Relaxed structures: In2Al4N3P3

The amount of Se in In2Al4N3P3 was varied, by putting it in place of one P atom (next to 2 Al and 2 In) in cells of 48 and 24 atoms. In each cell the atoms and the lattice relaxed.

In2Al4N3P3 (Cm), relaxed in r2SCAN:
{"group": "Cm", "cell": {"a": 18.59, "b": 3.521, "c": 6.072, "beta": 90.21}, "sites": [["Al", "2a", 0.1097, 0, 0.534], ["Al", "2a", 0.2758, 0.5, 0.5328], ["Al", "2a", 0.3904, 0.5, 0.9482], ["Al", "2a", 0.4442, 0, 0.5371], ["In", "2a", 0.0514, 0.5, 0.9606], ["In", "2a", 0.2245, 0, 0.9598], ["N", "2a", 0.0546, 0.5, 0.6015], ["N", "2a", 0.2214, 0, 0.6009], ["N", "2a", 0.3906, 0.5, 0.6334], ["P", "2a", 0.1129, 0, 0.1539], ["P", "2a", 0.2881, 0.5, 0.1481], ["P", "2a", 0.4364, 0, 0.1397]]}

In2Al4N3P3 (Cm), relaxed in PBEsol:
{"group": "Cm", "cell": {"a": 18.453, "b": 3.499, "c": 6.092, "beta": 90.36}, "sites": [["Al", "2a", 0.11, 0, 0.5368], ["Al", "2a", 0.2762, 0.5, 0.5363], ["Al", "2a", 0.3905, 0.5, 0.9437], ["Al", "2a", 0.4442, 0, 0.5382], ["In", "2a", 0.051, 0.5, 0.9583], ["In", "2a", 0.2247, 0, 0.9582], ["N", "2a", 0.0545, 0.5, 0.6007], ["N", "2a", 0.2213, 0, 0.6009], ["N", "2a", 0.3899, 0.5, 0.6302], ["P", "2a", 0.1131, 0, 0.1554], ["P", "2a", 0.2888, 0.5, 0.1507], ["P", "2a", 0.4357, 0, 0.1406]]}

In2Al4N3P3 (Cm), relaxed in r2SCAN+D4:
{"group": "Cm", "cell": {"a": 18.514, "b": 3.508, "c": 6.059, "beta": 90.24}, "sites": [["Al", "2a", 0.1097, 0, 0.5343], ["Al", "2a", 0.2759, 0.5, 0.5332], ["Al", "2a", 0.3904, 0.5, 0.9479], ["Al", "2a", 0.4442, 0, 0.537], ["In", "2a", 0.0513, 0.5, 0.9601], ["In", "2a", 0.2246, 0, 0.9595], ["N", "2a", 0.0546, 0.5, 0.6011], ["N", "2a", 0.2214, 0, 0.6007], ["N", "2a", 0.3904, 0.5, 0.6329], ["P", "2a", 0.113, 0, 0.1544], ["P", "2a", 0.2882, 0.5, 0.1488], ["P", "2a", 0.4363, 0, 0.1401]]}

In2Al4N3P3 (Cm), relaxed in HSE06:
{"group": "Cm", "cell": {"a": 18.543, "b": 3.522, "c": 6.057, "beta": 90.22}, "sites": [["Al", "2a", 0.1097, 0, 0.5341], ["Al", "2a", 0.2759, 0.5, 0.533], ["Al", "2a", 0.3905, 0.5, 0.948], ["Al", "2a", 0.4442, 0, 0.5373], ["In", "2a", 0.0514, 0.5, 0.9607], ["In", "2a", 0.2248, 0, 0.96], ["N", "2a", 0.0545, 0.5, 0.6021], ["N", "2a", 0.2214, 0, 0.6016], ["N", "2a", 0.3904, 0.5, 0.6329], ["P", "2a", 0.1129, 0, 0.1531], ["P", "2a", 0.2881, 0.5, 0.1478], ["P", "2a", 0.4363, 0, 0.1394]]}

In2Al4N3P3 (Cm), relaxed in HISS:
{"group": "Cm", "cell": {"a": 18.438, "b": 3.52, "c": 6.019, "beta": 90.19}, "sites": [["Al", "2a", 0.11, 0, 0.5329], ["Al", "2a", 0.2761, 0.5, 0.5319], ["Al", "2a", 0.3904, 0.5, 0.9494], ["Al", "2a", 0.4444, 0, 0.5362], ["In", "2a", 0.0517, 0.5, 0.9616], ["In", "2a", 0.2248, 0, 0.961], ["N", "2a", 0.0546, 0.5, 0.6036], ["N", "2a", 0.2216, 0, 0.603], ["N", "2a", 0.3903, 0.5, 0.6337], ["P", "2a", 0.1124, 0, 0.1517], ["P", "2a", 0.2874, 0.5, 0.1464], ["P", "2a", 0.4363, 0, 0.1386]]}

Se substituting for P (next to 2 Al and 2 In) in In2Al4N3P3 (Cm), 8.33% Se, relaxed in r2SCAN:
48
Lattice="0.014 -7.0925 -6.0888 -0.0141 -7.0921 6.0884 -9.2789 1.7729 0.0219" pbc="T T T"
P -3.925 -7.095 -5.185
P -7.19 -5.31 -5.149
Al -7.247 -8.865 -2.841
Al -1.025 -8.876 -2.832
Al -4.131 -7.093 -2.846
Al -7.245 -5.32 -2.843
Al -1.015 -5.305 -2.825
Al -4.118 -3.524 -2.83
N -5.153 -8.863 -2.435
N -8.267 -7.094 -2.422
N -5.15 -5.323 -2.435
N -8.255 -3.546 -2.409
N -2.029 -10.647 -2.238
N -2.041 -7.094 -2.231
N -2.021 -3.537 -2.238
Al -2.031 -10.64 -0.325
In -5.186 -8.954 -0.284
Al -1.979 -7.093 -0.335
In -5.17 -5.229 -0.286
Al -2.022 -3.542 -0.325
Al -2.022 0 -0.297
In -5.102 -12.398 -0.199
In -8.324 -10.624 -0.223
In -8.333 -7.085 -0.245
In -8.32 -3.57 -0.224
In -5.108 -1.79 -0.196
In -8.313 0.001 -0.226
P -1.191 -12.402 0.848
P -1.199 -8.864 0.84
P -1.197 -5.323 0.839
P -1.182 -1.779 0.843
P -3.93 -10.605 0.908
P -3.92 -3.576 0.908
P -7.213 -1.786 0.94
P -7.214 -8.839 0.963
Se -3.982 -7.096 0.973
P -7.195 -5.343 0.964
Al -7.235 -8.86 3.284
Al -1.033 -8.871 3.274
Al -7.24 -5.324 3.284
Al -1.039 -5.316 3.274
Al -4.134 -3.568 3.259
Al -4.14 -7.092 3.418
N -5.156 -8.854 3.696
N -8.273 -7.09 3.679
N -5.157 -5.33 3.696
N -8.278 -3.547 3.679
N -2.067 -7.091 3.87

Se substituting for P (next to 2 Al and 2 In) in In2Al4N3P3 (Cm), 8.33% Se, relaxed in PBEsol:
48
Lattice="0.0168 -7.0626 -6.0869 -0.02 -7.0613 6.0854 -9.2371 1.7633 0.0288" pbc="T T T"
P -3.894 -7.067 -5.179
P -7.154 -5.294 -5.139
Al -7.209 -8.828 -2.823
Al -1.021 -8.836 -2.825
Al -4.11 -7.062 -2.834
Al -7.206 -5.299 -2.824
Al -1.01 -5.284 -2.817
Al -4.099 -3.512 -2.814
N -5.133 -8.824 -2.434
N -8.226 -7.065 -2.423
N -5.129 -5.301 -2.435
N -8.214 -3.533 -2.408
N -2.025 -10.6 -2.254
N -2.017 -3.522 -2.254
N -2.037 -7.063 -2.247
Al -2.02 -10.595 -0.342
In -5.166 -8.913 -0.282
Al -1.974 -7.063 -0.349
In -5.144 -5.203 -0.284
Al -2.007 -3.525 -0.343
Al -2.003 0 -0.313
In -5.078 -12.34 -0.197
In -8.296 -10.583 -0.223
In -8.308 -7.056 -0.248
In -8.293 -3.57 -0.224
In -5.084 -1.787 -0.195
In -8.278 -0.007 -0.225
P -1.207 -8.826 0.844
P -1.204 -5.299 0.843
P -1.184 -1.772 0.848
P -1.199 -12.348 0.854
P -3.903 -10.554 0.917
P -3.888 -3.561 0.92
P -7.182 -1.792 0.948
P -7.19 -8.802 0.972
Se -3.963 -7.065 0.989
P -7.161 -5.332 0.975
Al -7.204 -8.825 3.302
Al -1.031 -8.828 3.278
Al -7.206 -5.299 3.304
Al -1.036 -5.295 3.278
Al -4.121 -3.549 3.274
Al -4.13 -7.06 3.437
N -5.144 -8.819 3.696
N -8.238 -7.061 3.678
N -5.144 -5.302 3.697
N -8.24 -3.533 3.679
N -2.057 -7.06 3.853

Se substituting for P (next to 2 Al and 2 In) in In2Al4N3P3 (Cm), 8.33% Se, relaxed in HSE06:
48
Lattice="0.0143 -7.0809 -6.0805 -0.0151 -7.0806 6.0801 -9.2637 1.7696 0.0228" pbc="T T T"
P -3.917 -7.083 -5.181
P -7.178 -5.302 -5.144
Al -7.235 -8.851 -2.834
Al -1.023 -8.861 -2.825
Al -4.126 -7.081 -2.839
Al -7.233 -5.311 -2.835
Al -1.013 -5.297 -2.818
Al -4.112 -3.519 -2.822
N -5.147 -8.848 -2.425
N -8.253 -7.083 -2.414
N -5.143 -5.314 -2.425
N -8.241 -3.541 -2.401
N -2.027 -10.629 -2.238
N -2.037 -7.082 -2.232
N -2.02 -3.532 -2.238
Al -2.029 -10.623 -0.33
In -5.173 -8.936 -0.283
Al -1.975 -7.082 -0.341
In -5.159 -5.222 -0.284
Al -2.018 -3.537 -0.33
Al -2.016 0 -0.302
In -5.093 -12.377 -0.199
In -8.312 -10.607 -0.224
In -8.323 -7.074 -0.246
In -8.309 -3.565 -0.226
In -5.097 -1.788 -0.197
In -8.3 -0.001 -0.226
P -1.19 -12.381 0.846
P -1.2 -8.85 0.838
P -1.197 -5.315 0.837
P -1.181 -1.777 0.841
P -3.923 -10.587 0.906
P -3.912 -3.571 0.907
P -7.199 -1.786 0.936
P -7.202 -8.824 0.958
Se -3.973 -7.083 0.969
P -7.184 -5.336 0.959
Al -1.032 -8.856 3.274
Al -7.224 -8.846 3.283
Al -7.229 -5.315 3.283
Al -1.037 -5.308 3.274
Al -4.128 -3.562 3.259
Al -4.136 -7.08 3.42
N -5.15 -8.84 3.696
N -8.26 -7.079 3.679
N -5.151 -5.321 3.695
N -8.264 -3.542 3.679
N -2.064 -7.08 3.862

Se substituting for P (next to 2 Al and 2 In) in In2Al4N3P3 (Cm), 8.33% Se, relaxed in HISS:
48
Lattice="0.0121 -7.0511 -6.0537 -0.014 -7.051 6.0537 -9.2268 1.7615 0.0203" pbc="T T T"
P -3.909 -7.052 -5.163
P -7.151 -5.282 -5.13
Al -7.208 -8.815 -2.827
Al -1.019 -8.824 -2.816
Al -4.113 -7.052 -2.83
Al -7.205 -5.289 -2.829
Al -1.009 -5.275 -2.81
Al -4.097 -3.506 -2.815
N -5.127 -8.812 -2.405
N -8.221 -7.054 -2.396
N -5.124 -5.291 -2.405
N -8.21 -3.526 -2.384
N -2.019 -10.585 -2.225
N -2.027 -7.053 -2.219
N -2.011 -3.518 -2.225
Al -2.023 -10.578 -0.326
In -5.155 -8.897 -0.28
Al -1.968 -7.053 -0.34
In -5.142 -5.197 -0.28
Al -2.012 -3.523 -0.327
Al -2.012 -0.001 -0.299
In -5.075 -12.325 -0.2
In -8.277 -10.565 -0.222
In -8.288 -7.046 -0.245
In -8.276 -3.55 -0.225
In -5.076 -1.778 -0.198
In -8.264 -0.004 -0.223
P -1.182 -12.33 0.837
P -1.191 -8.812 0.831
P -1.188 -5.294 0.831
P -1.171 -1.77 0.832
P -3.915 -10.542 0.895
P -7.175 -8.789 0.945
P -7.159 -5.314 0.947
P -3.903 -3.553 0.896
P -7.168 -1.782 0.924
Se -3.962 -7.051 0.953
Al -4.111 -3.547 3.24
Al -7.196 -8.809 3.262
Al -1.027 -8.82 3.257
Al -7.201 -5.294 3.263
Al -1.032 -5.285 3.256
Al -4.118 -7.051 3.396
N -5.127 -8.802 3.685
N -8.227 -7.05 3.671
N -5.127 -5.301 3.685
N -8.231 -3.528 3.671
N -2.057 -7.051 3.848

Se substituting for P (next to 2 Al and 2 In) in In2Al4N3P3 (Cm), 16.7% Se, relaxed in r2SCAN:
24
Lattice="0.0002 7.0871 0.0002 -0.0175 3.5438 6.1313 9.2846 -1.7715 -0.0275" pbc="T T T"
P 8.086 0 0.82
P 8.094 3.545 0.812
P 2.072 3.518 0.943
P 5.357 5.315 0.888
P 2.06 7.108 0.941
Se 5.328 1.773 0.958
Al 2.02 3.543 3.267
Al 8.25 3.544 3.258
Al 5.136 5.315 3.268
Al 2.019 7.088 3.266
Al 8.257 7.088 3.268
Al 5.164 1.773 3.399
N 4.128 3.548 3.679
N 0.995 5.314 3.666
N 4.128 7.085 3.675
N 0.999 8.861 3.685
N 7.231 1.774 3.857
N 7.249 5.315 3.855
In 4.089 3.468 5.846
In 0.926 5.317 5.848
Al 7.306 5.315 5.754
In 4.093 7.164 5.841
Al 7.242 8.862 5.774
In 0.952 8.853 5.879

Se substituting for P (next to 2 Al and 2 In) in In2Al4N3P3 (Cm), 16.7% Se, relaxed in PBEsol:
24
Lattice="0.0012 7.0624 0.001 -0.022 3.5321 6.1257 9.2348 -1.7641 -0.0352" pbc="T T T"
P 8.027 0.003 0.82
P 8.043 3.535 0.808
P 2.055 3.491 0.945
P 5.339 5.298 0.881
P 2.041 7.082 0.942
Se 5.308 1.772 0.971
Al 8.206 3.532 3.249
Al 2.019 3.533 3.276
Al 5.112 5.3 3.266
Al 2.017 7.064 3.274
Al 8.214 7.068 3.263
Al 5.128 1.77 3.411
N 4.099 3.542 3.673
N 0.995 5.296 3.654
N 4.098 7.059 3.667
N 1.001 8.83 3.679
N 7.193 1.771 3.83
N 7.198 5.299 3.826
Al 7.264 5.299 5.727
Al 7.209 8.834 5.745
In 4.063 3.468 5.842
In 0.902 5.293 5.833
In 4.066 7.138 5.834
In 0.943 8.814 5.87

Se substituting for P (next to 2 Al and 2 In) in In2Al4N3P3 (Cm), 16.7% Se, relaxed in r2SCAN+D4:
24
Lattice="0.0003 7.0592 0.0003 -0.0186 3.5298 6.1174 9.246 -1.7644 -0.0293" pbc="T T T"
P 8.051 0.001 0.82
P 8.059 3.531 0.812
P 2.063 3.503 0.944
P 5.335 5.294 0.887
P 2.05 7.08 0.941
Se 5.307 1.766 0.963
Al 8.216 3.53 3.248
Al 2.014 3.53 3.26
Al 5.115 5.295 3.259
Al 2.013 7.06 3.259
Al 8.222 7.061 3.258
Al 5.14 1.766 3.393
N 4.108 3.535 3.667
N 0.992 5.293 3.655
N 4.108 7.056 3.663
N 0.996 8.826 3.675
N 7.201 1.767 3.845
N 7.216 5.294 3.843
Al 7.273 5.294 5.738
In 4.071 3.457 5.831
In 0.92 5.296 5.832
In 4.075 7.134 5.825
Al 7.211 8.827 5.758
In 0.947 8.818 5.863

Se substituting for P (next to 2 Al and 2 In) in In2Al4N3P3 (Cm), 16.7% Se, relaxed in HSE06:
24
Lattice="0.0001 7.0776 0.0002 -0.0186 3.539 6.1214 9.2731 -1.7693 -0.029" pbc="T T T"
P 8.074 0.001 0.815
P 8.081 3.54 0.807
P 2.068 3.513 0.936
P 5.351 5.308 0.881
P 2.056 7.099 0.934
Se 5.325 1.77 0.954
Al 2.018 3.538 3.265
Al 8.241 3.539 3.254
Al 5.127 5.308 3.265
Al 2.017 7.079 3.264
Al 8.247 7.078 3.265
Al 5.154 1.771 3.402
N 4.119 3.543 3.68
N 0.995 5.307 3.664
N 4.119 7.076 3.676
N 0.999 8.849 3.683
N 7.222 1.772 3.845
N 7.242 5.308 3.841
Al 7.297 5.307 5.733
In 4.085 3.468 5.838
In 0.921 5.31 5.836
In 4.09 7.149 5.833
Al 7.233 8.85 5.756
In 0.948 8.841 5.867

Se substituting for P (next to 2 Al and 2 In) in In2Al4N3P3 (Cm), 16.7% Se, relaxed in HISS:
24
Lattice="0.0002 7.0451 0.0004 -0.0167 3.5229 6.0947 9.2336 -1.761 -0.0263" pbc="T T T"
P 8.046 0.001 0.81
P 8.051 3.523 0.804
Se 5.298 1.761 0.942
P 2.062 3.5 0.926
P 5.325 5.285 0.877
P 2.047 7.065 0.924
Al 2.008 3.522 3.246
Al 8.208 3.525 3.239
Al 5.099 5.284 3.25
Al 2.009 7.047 3.245
Al 8.214 7.044 3.248
Al 5.13 1.763 3.38
N 4.1 3.525 3.673
N 0.991 5.282 3.659
N 4.1 7.045 3.669
N 0.995 8.808 3.676
N 7.193 1.764 3.835
N 7.22 5.284 3.831
Al 7.266 5.283 5.712
Al 7.202 8.81 5.736
In 4.069 3.45 5.815
In 0.924 5.288 5.815
In 4.077 7.118 5.81
In 0.946 8.801 5.844
